Crystal record: PdCdZn2 (P4/mmm)

The starting structure is that of CuZn (Pm-3m), with Cu replaced by equal parts of Pd and Cd in one ordered arrangement.

How was it computed?
We optimised the atoms and lattice with plane-wave PBEsol in VASP, keeping the symmetry. For comparison we relaxed it with the machine-learned potential MACE-MPA-0.

Computing times, on virtual CPUs of a shared server
Method | k-points | One run
PBEsol (VASP) | 13×13×7 | not given
r2SCAN (GPAW) | 13×13×7 | 29 min on 4 CPUs
MACE-MPA-0 | n/a | under 1 s on 1 CPU
One run is the wall time to compute the 4-atom cell from scratch, at fixed geometry with those k-points, plus any analysis of its bands, orbitals and charges, which differs between methods.

A machine-learned potential finds that this structure, once disturbed, distorts and gains at least 20 meV per atom. The density of states is a broadened average over interpolated bands, and can be 20% or more from the value at the Fermi level itself. The Fermi velocity is from interpolated bands, which at times puts it 10 to 20% too low.

What does the calculation predict?
Property | PBEsol | MACE-MPA-0
Formation energy (eV/atom) | −0.248 | −0.248
Volume per atom (Å³) | 15.51 | 16.25
Density of states at E_F (states/eV per atom) | 0.28 | n/a
Mean Fermi velocity (10⁵ m/s) | 11.2 | n/a

It has no band gap in PBEsol.

What is known of its stability?
At 0 K, MACE-MPA-0 finds almost no stiffness against one strain.

Where are the atoms?
{"space_group": "P4/mmm (No. 123)", "abc_angstrom": [3.169, 3.169, 6.175], "angles": [90, 90, 90], "sites": [["Zn", "2h", 0.5, 0.5, 0.2829], ["Pd", "1b", 0, 0, 0.5], ["Cd", "1a", 0, 0, 0]]}